Relaxed structures: SiGe3

Biaxial strain was applied to SiGe3 in the (0001) plane. Positive strain is tensile. Indices refer to the conventional cell of the ordered crystal (R3m). On the cubic axes of the simpler crystal in which Ge and Si aren't told apart, (0001) is of the type {111}. The atoms and the rest of the lattice relaxed, so that the only stress is the imposed one.

SiGe3 (R3m), relaxed in LDA (VASP):
{"group": "R3m", "cell": {"a": 3.953, "c": 38.715}, "sites": [["Ge", "3a", 0, 0, 0.1889], ["Ge", "3a", 0, 0, 0.4375], ["Ge", "3a", 0, 0, 0.5006], ["Ge", "3a", 0, 0, 0.6861], ["Ge", "3a", 0, 0, 0.7494], ["Ge", "3a", 0, 0, 0.9374], ["Si", "3a", 0, 0, 0.2506], ["Si", "3a", 0, 0, 0.9994]]}

SiGe3 (R3m), relaxed in r2SCAN50 (our DFT code):
{"group": "R3m", "cell": {"a": 3.926, "c": 38.503}, "sites": [["Ge", "3a", 0, 0, 0.1887], ["Ge", "3a", 0, 0, 0.4375], ["Ge", "3a", 0, 0, 0.5005], ["Ge", "3a", 0, 0, 0.6863], ["Ge", "3a", 0, 0, 0.7495], ["Ge", "3a", 0, 0, 0.9375], ["Si", "3a", 0, 0, 0.2505], ["Si", "3a", 0, 0, 0.9995]]}

SiGe3 (R3m), relaxed in rev-vdW-DF2 (CP2K):
{"group": "R3m", "cell": {"a": 4.023, "c": 39.412}, "sites": [["Ge", "3a", 0, 0, 0.1891], ["Ge", "3a", 0, 0, 0.4375], ["Ge", "3a", 0, 0, 0.5008], ["Ge", "3a", 0, 0, 0.6858], ["Ge", "3a", 0, 0, 0.7493], ["Ge", "3a", 0, 0, 0.9374], ["Si", "3a", 0, 0, 0.2507], ["Si", "3a", 0, 0, 0.9992]]}

SiGe3 (R3m), -3% biaxial strain in the (0001) plane, relaxed in r2SCAN (our DFT code):
{"group": "R3m", "cell": {"a": 3.847, "c": 39.28}, "sites": [["Ge", "3a", 0, 0, 0.0621], ["Ge", "3a", 0, 0, 0.2511], ["Ge", "3a", 0, 0, 0.3134], ["Ge", "3a", 0, 0, 0.4999], ["Ge", "3a", 0, 0, 0.562], ["Ge", "3a", 0, 0, 0.8107], ["Si", "3a", 0, 0, 0.001], ["Si", "3a", 0, 0, 0.7498]]}

SiGe3 (R3m), -3% biaxial strain in the (0001) plane, relaxed in PBEsol (our DFT code):
{"group": "R3m", "cell": {"a": 3.845, "c": 39.306}, "sites": [["Ge", "3a", 0, 0, 0.1894], ["Ge", "3a", 0, 0, 0.438], ["Ge", "3a", 0, 0, 0.5001], ["Ge", "3a", 0, 0, 0.6865], ["Ge", "3a", 0, 0, 0.7488], ["Ge", "3a", 0, 0, 0.9379], ["Si", "3a", 0, 0, 0.2502], ["Si", "3a", 0, 0, 0.9989]]}

SiGe3 (R3m), -3% biaxial strain in the (0001) plane, relaxed in r2SCAN+rVV10 (our DFT code):
{"group": "R3m", "cell": {"a": 3.836, "c": 39.183}, "sites": [["Ge", "3a", 0, 0, 0.1893], ["Ge", "3a", 0, 0, 0.438], ["Ge", "3a", 0, 0, 0.5001], ["Ge", "3a", 0, 0, 0.6866], ["Ge", "3a", 0, 0, 0.7489], ["Ge", "3a", 0, 0, 0.9379], ["Si", "3a", 0, 0, 0.2502], ["Si", "3a", 0, 0, 0.999]]}

SiGe3 (R3m), -3% biaxial strain in the (0001) plane, relaxed in HSE06 (our DFT code):
{"group": "R3m", "cell": {"a": 3.853, "c": 39.36}, "sites": [["Ge", "3a", 0, 0, 0.1894], ["Ge", "3a", 0, 0, 0.438], ["Ge", "3a", 0, 0, 0.5001], ["Ge", "3a", 0, 0, 0.6865], ["Ge", "3a", 0, 0, 0.7489], ["Ge", "3a", 0, 0, 0.9379], ["Si", "3a", 0, 0, 0.2502], ["Si", "3a", 0, 0, 0.999]]}

SiGe3 (R3m), -3% biaxial strain in the (0001) plane, relaxed in r2SCAN50 (our DFT code):
{"group": "R3m", "cell": {"a": 3.808, "c": 38.958}, "sites": [["Ge", "3a", 0, 0, 0.062], ["Ge", "3a", 0, 0, 0.2511], ["Ge", "3a", 0, 0, 0.3132], ["Ge", "3a", 0, 0, 0.5], ["Ge", "3a", 0, 0, 0.562], ["Ge", "3a", 0, 0, 0.8108], ["Si", "3a", 0, 0, 0.001], ["Si", "3a", 0, 0, 0.7499]]}

SiGe3 (R3m), -3% biaxial strain in the (0001) plane, relaxed in rev-vdW-DF2 (CP2K):
{"group": "R3m", "cell": {"a": 3.902, "c": 39.839}, "sites": [["Ge", "3a", 0, 0, 0.1896], ["Ge", "3a", 0, 0, 0.438], ["Ge", "3a", 0, 0, 0.5003], ["Ge", "3a", 0, 0, 0.6862], ["Ge", "3a", 0, 0, 0.7488], ["Ge", "3a", 0, 0, 0.9379], ["Si", "3a", 0, 0, 0.2504], ["Si", "3a", 0, 0, 0.9988]]}

SiGe3 (R3m), -1.5% biaxial strain in the (0001) plane, relaxed in r2SCAN (our DFT code):
{"group": "R3m", "cell": {"a": 3.907, "c": 39.057}, "sites": [["Ge", "3a", 0, 0, 0.0623], ["Ge", "3a", 0, 0, 0.2508], ["Ge", "3a", 0, 0, 0.3137], ["Ge", "3a", 0, 0, 0.4996], ["Ge", "3a", 0, 0, 0.5623], ["Ge", "3a", 0, 0, 0.8109], ["Si", "3a", 0, 0, 0.0008], ["Si", "3a", 0, 0, 0.7496]]}

SiGe3 (R3m), -1.5% biaxial strain in the (0001) plane, relaxed in PBEsol (our DFT code):
{"group": "R3m", "cell": {"a": 3.905, "c": 39.055}, "sites": [["Ge", "3a", 0, 0, 0.1892], ["Ge", "3a", 0, 0, 0.4378], ["Ge", "3a", 0, 0, 0.5004], ["Ge", "3a", 0, 0, 0.6863], ["Ge", "3a", 0, 0, 0.7491], ["Ge", "3a", 0, 0, 0.9377], ["Si", "3a", 0, 0, 0.2504], ["Si", "3a", 0, 0, 0.9992]]}

SiGe3 (R3m), -1.5% biaxial strain in the (0001) plane, relaxed in r2SCAN+rVV10 (our DFT code):
{"group": "R3m", "cell": {"a": 3.895, "c": 38.951}, "sites": [["Ge", "3a", 0, 0, 0.0623], ["Ge", "3a", 0, 0, 0.2508], ["Ge", "3a", 0, 0, 0.3136], ["Ge", "3a", 0, 0, 0.4997], ["Ge", "3a", 0, 0, 0.5622], ["Ge", "3a", 0, 0, 0.8109], ["Si", "3a", 0, 0, 0.0008], ["Si", "3a", 0, 0, 0.7496]]}

SiGe3 (R3m), -1.5% biaxial strain in the (0001) plane, relaxed in HSE06 (our DFT code):
{"group": "R3m", "cell": {"a": 3.913, "c": 39.13}, "sites": [["Ge", "3a", 0, 0, 0.0623], ["Ge", "3a", 0, 0, 0.2509], ["Ge", "3a", 0, 0, 0.3137], ["Ge", "3a", 0, 0, 0.4996], ["Ge", "3a", 0, 0, 0.5622], ["Ge", "3a", 0, 0, 0.8109], ["Si", "3a", 0, 0, 0.0008], ["Si", "3a", 0, 0, 0.7496]]}

SiGe3 (R3m), -1.5% biaxial strain in the (0001) plane, relaxed in r2SCAN50 (our DFT code):
{"group": "R3m", "cell": {"a": 3.867, "c": 38.721}, "sites": [["Ge", "3a", 0, 0, 0.0623], ["Ge", "3a", 0, 0, 0.2508], ["Ge", "3a", 0, 0, 0.3135], ["Ge", "3a", 0, 0, 0.4997], ["Ge", "3a", 0, 0, 0.5622], ["Ge", "3a", 0, 0, 0.8111], ["Si", "3a", 0, 0, 0.0007], ["Si", "3a", 0, 0, 0.7497]]}

SiGe3 (R3m), -1.5% biaxial strain in the (0001) plane, relaxed in rev-vdW-DF2 (CP2K):
{"group": "R3m", "cell": {"a": 3.962, "c": 39.618}, "sites": [["Ge", "3a", 0, 0, 0.0624], ["Ge", "3a", 0, 0, 0.2509], ["Ge", "3a", 0, 0, 0.314], ["Ge", "3a", 0, 0, 0.4994], ["Ge", "3a", 0, 0, 0.5623], ["Ge", "3a", 0, 0, 0.8106], ["Si", "3a", 0, 0, 0.001], ["Si", "3a", 0, 0, 0.7495]]}

SiGe3 (R3m), +1.5% biaxial strain in the (0001) plane, relaxed in r2SCAN (our DFT code):
{"group": "R3m", "cell": {"a": 4.026, "c": 38.661}, "sites": [["Ge", "3a", 0, 0, 0.0627], ["Ge", "3a", 0, 0, 0.2504], ["Ge", "3a", 0, 0, 0.3141], ["Ge", "3a", 0, 0, 0.4992], ["Ge", "3a", 0, 0, 0.5627], ["Ge", "3a", 0, 0, 0.8113], ["Si", "3a", 0, 0, 0.0004], ["Si", "3a", 0, 0, 0.7492]]}

SiGe3 (R3m), +1.5% biaxial strain in the (0001) plane, relaxed in PBEsol (our DFT code):
{"group": "R3m", "cell": {"a": 4.024, "c": 38.61}, "sites": [["Ge", "3a", 0, 0, 0.1887], ["Ge", "3a", 0, 0, 0.4373], ["Ge", "3a", 0, 0, 0.5009], ["Ge", "3a", 0, 0, 0.6858], ["Ge", "3a", 0, 0, 0.7496], ["Ge", "3a", 0, 0, 0.9372], ["Si", "3a", 0, 0, 0.2508], ["Si", "3a", 0, 0, 0.9996]]}

SiGe3 (R3m), +1.5% biaxial strain in the (0001) plane, relaxed in r2SCAN+rVV10 (our DFT code):
{"group": "R3m", "cell": {"a": 4.014, "c": 38.535}, "sites": [["Ge", "3a", 0, 0, 0.0628], ["Ge", "3a", 0, 0, 0.2503], ["Ge", "3a", 0, 0, 0.314], ["Ge", "3a", 0, 0, 0.4992], ["Ge", "3a", 0, 0, 0.5627], ["Ge", "3a", 0, 0, 0.8114], ["Si", "3a", 0, 0, 0.0004], ["Si", "3a", 0, 0, 0.7492]]}

SiGe3 (R3m), +1.5% biaxial strain in the (0001) plane, relaxed in HSE06 (our DFT code):
{"group": "R3m", "cell": {"a": 4.032, "c": 38.724}, "sites": [["Ge", "3a", 0, 0, 0.1887], ["Ge", "3a", 0, 0, 0.4373], ["Ge", "3a", 0, 0, 0.5009], ["Ge", "3a", 0, 0, 0.6859], ["Ge", "3a", 0, 0, 0.7496], ["Ge", "3a", 0, 0, 0.9373], ["Si", "3a", 0, 0, 0.2508], ["Si", "3a", 0, 0, 0.9995]]}

SiGe3 (R3m), +1.5% biaxial strain in the (0001) plane, relaxed in r2SCAN50 (our DFT code):
{"group": "R3m", "cell": {"a": 3.985, "c": 38.303}, "sites": [["Ge", "3a", 0, 0, 0.0627], ["Ge", "3a", 0, 0, 0.2503], ["Ge", "3a", 0, 0, 0.3139], ["Ge", "3a", 0, 0, 0.4992], ["Ge", "3a", 0, 0, 0.5627], ["Ge", "3a", 0, 0, 0.8115], ["Si", "3a", 0, 0, 0.0004], ["Si", "3a", 0, 0, 0.7493]]}

SiGe3 (R3m), +1.5% biaxial strain in the (0001) plane, relaxed in rev-vdW-DF2 (CP2K):
{"group": "R3m", "cell": {"a": 4.083, "c": 39.218}, "sites": [["Ge", "3a", 0, 0, 0.0628], ["Ge", "3a", 0, 0, 0.2505], ["Ge", "3a", 0, 0, 0.3143], ["Ge", "3a", 0, 0, 0.499], ["Ge", "3a", 0, 0, 0.5626], ["Ge", "3a", 0, 0, 0.8111], ["Si", "3a", 0, 0, 0.0006], ["Si", "3a", 0, 0, 0.7491]]}

SiGe3 (R3m), +3% biaxial strain in the (0001) plane, relaxed in r2SCAN (our DFT code):
{"group": "R3m", "cell": {"a": 4.085, "c": 38.486}, "sites": [["Ge", "3a", 0, 0, 0.0629], ["Ge", "3a", 0, 0, 0.2502], ["Ge", "3a", 0, 0, 0.3142], ["Ge", "3a", 0, 0, 0.4989], ["Ge", "3a", 0, 0, 0.5628], ["Ge", "3a", 0, 0, 0.8115], ["Si", "3a", 0, 0, 0.0003], ["Si", "3a", 0, 0, 0.7491]]}

SiGe3 (R3m), +3% biaxial strain in the (0001) plane, relaxed in PBEsol (our DFT code):
{"group": "R3m", "cell": {"a": 4.083, "c": 38.394}, "sites": [["Ge", "3a", 0, 0, 0.1885], ["Ge", "3a", 0, 0, 0.4371], ["Ge", "3a", 0, 0, 0.5011], ["Ge", "3a", 0, 0, 0.6856], ["Ge", "3a", 0, 0, 0.7499], ["Ge", "3a", 0, 0, 0.937], ["Si", "3a", 0, 0, 0.251], ["Si", "3a", 0, 0, 0.9998]]}

SiGe3 (R3m), +3% biaxial strain in the (0001) plane, relaxed in LDA (VASP):
{"group": "R3m", "cell": {"a": 4.072, "c": 38.258}, "sites": [["Ge", "3a", 0, 0, 0.063], ["Ge", "3a", 0, 0, 0.2501], ["Ge", "3a", 0, 0, 0.3144], ["Ge", "3a", 0, 0, 0.4989], ["Ge", "3a", 0, 0, 0.5629], ["Ge", "3a", 0, 0, 0.8116], ["Si", "3a", 0, 0, 0.0002], ["Si", "3a", 0, 0, 0.749]]}

SiGe3 (R3m), +3% biaxial strain in the (0001) plane, relaxed in r2SCAN+rVV10 (our DFT code):
{"group": "R3m", "cell": {"a": 4.073, "c": 38.351}, "sites": [["Ge", "3a", 0, 0, 0.1884], ["Ge", "3a", 0, 0, 0.4372], ["Ge", "3a", 0, 0, 0.501], ["Ge", "3a", 0, 0, 0.6858], ["Ge", "3a", 0, 0, 0.7499], ["Ge", "3a", 0, 0, 0.9371], ["Si", "3a", 0, 0, 0.2509], ["Si", "3a", 0, 0, 0.9998]]}

SiGe3 (R3m), +3% biaxial strain in the (0001) plane, relaxed in HSE06 (our DFT code):
{"group": "R3m", "cell": {"a": 4.091, "c": 38.554}, "sites": [["Ge", "3a", 0, 0, 0.1885], ["Ge", "3a", 0, 0, 0.4372], ["Ge", "3a", 0, 0, 0.5011], ["Ge", "3a", 0, 0, 0.6857], ["Ge", "3a", 0, 0, 0.7498], ["Ge", "3a", 0, 0, 0.9371], ["Si", "3a", 0, 0, 0.2509], ["Si", "3a", 0, 0, 0.9997]]}

SiGe3 (R3m), +3% biaxial strain in the (0001) plane, relaxed in r2SCAN50 (our DFT code):
{"group": "R3m", "cell": {"a": 4.044, "c": 38.121}, "sites": [["Ge", "3a", 0, 0, 0.0629], ["Ge", "3a", 0, 0, 0.2501], ["Ge", "3a", 0, 0, 0.3141], ["Ge", "3a", 0, 0, 0.499], ["Ge", "3a", 0, 0, 0.5628], ["Ge", "3a", 0, 0, 0.8117], ["Si", "3a", 0, 0, 0.0002], ["Si", "3a", 0, 0, 0.7491]]}

SiGe3 (R3m), +3% biaxial strain in the (0001) plane, relaxed in rev-vdW-DF2 (CP2K):
{"group": "R3m", "cell": {"a": 4.143, "c": 39.022}, "sites": [["Ge", "3a", 0, 0, 0.1888], ["Ge", "3a", 0, 0, 0.4372], ["Ge", "3a", 0, 0, 0.5012], ["Ge", "3a", 0, 0, 0.6855], ["Ge", "3a", 0, 0, 0.7497], ["Ge", "3a", 0, 0, 0.9371], ["Si", "3a", 0, 0, 0.2511], ["Si", "3a", 0, 0, 0.9996]]}

SiGe3 (R3m), +3% biaxial strain in the (0001) plane, other dimensions held, relaxed in r2SCAN (our DFT code):
{"group": "R3m", "cell": {"a": 4.085, "c": 38.851}, "sites": [["Ge", "3a", 0, 0, 0.0628], ["Ge", "3a", 0, 0, 0.2503], ["Ge", "3a", 0, 0, 0.3141], ["Ge", "3a", 0, 0, 0.499], ["Ge", "3a", 0, 0, 0.5627], ["Ge", "3a", 0, 0, 0.8114], ["Si", "3a", 0, 0, 0.0004], ["Si", "3a", 0, 0, 0.7492]]}

SiGe3 (R3m), +3% biaxial strain in the (0001) plane, other dimensions held, relaxed in PBEsol (our DFT code):
{"group": "R3m", "cell": {"a": 4.083, "c": 38.825}, "sites": [["Ge", "3a", 0, 0, 0.1886], ["Ge", "3a", 0, 0, 0.4372], ["Ge", "3a", 0, 0, 0.501], ["Ge", "3a", 0, 0, 0.6858], ["Ge", "3a", 0, 0, 0.7497], ["Ge", "3a", 0, 0, 0.9371], ["Si", "3a", 0, 0, 0.2509], ["Si", "3a", 0, 0, 0.9996]]}

SiGe3 (R3m), +3% biaxial strain in the (0001) plane, other dimensions held, relaxed in r2SCAN+rVV10 (our DFT code):
{"group": "R3m", "cell": {"a": 4.073, "c": 38.735}, "sites": [["Ge", "3a", 0, 0, 0.1885], ["Ge", "3a", 0, 0, 0.4373], ["Ge", "3a", 0, 0, 0.5009], ["Ge", "3a", 0, 0, 0.6859], ["Ge", "3a", 0, 0, 0.7498], ["Ge", "3a", 0, 0, 0.9372], ["Si", "3a", 0, 0, 0.2508], ["Si", "3a", 0, 0, 0.9996]]}

SiGe3 (R3m), +3% biaxial strain in the (0001) plane, other dimensions held, relaxed in HSE06 (our DFT code):
{"group": "R3m", "cell": {"a": 4.091, "c": 38.918}, "sites": [["Ge", "3a", 0, 0, 0.1886], ["Ge", "3a", 0, 0, 0.4373], ["Ge", "3a", 0, 0, 0.501], ["Ge", "3a", 0, 0, 0.6858], ["Ge", "3a", 0, 0, 0.7497], ["Ge", "3a", 0, 0, 0.9372], ["Si", "3a", 0, 0, 0.2508], ["Si", "3a", 0, 0, 0.9996]]}

SiGe3 (R3m), +3% biaxial strain in the (0001) plane, other dimensions held, relaxed in r2SCAN50 (our DFT code):
{"group": "R3m", "cell": {"a": 4.044, "c": 38.504}, "sites": [["Ge", "3a", 0, 0, 0.0628], ["Ge", "3a", 0, 0, 0.2502], ["Ge", "3a", 0, 0, 0.314], ["Ge", "3a", 0, 0, 0.4991], ["Ge", "3a", 0, 0, 0.5627], ["Ge", "3a", 0, 0, 0.8116], ["Si", "3a", 0, 0, 0.0003], ["Si", "3a", 0, 0, 0.7493]]}

SiGe3 (R3m), +3% biaxial strain in the (0001) plane, other dimensions held, relaxed in rev-vdW-DF2 (CP2K):
{"group": "R3m", "cell": {"a": 4.143, "c": 39.41}, "sites": [["Ge", "3a", 0, 0, 0.1889], ["Ge", "3a", 0, 0, 0.4373], ["Ge", "3a", 0, 0, 0.5011], ["Ge", "3a", 0, 0, 0.6855], ["Ge", "3a", 0, 0, 0.7496], ["Ge", "3a", 0, 0, 0.9372], ["Si", "3a", 0, 0, 0.251], ["Si", "3a", 0, 0, 0.9994]]}
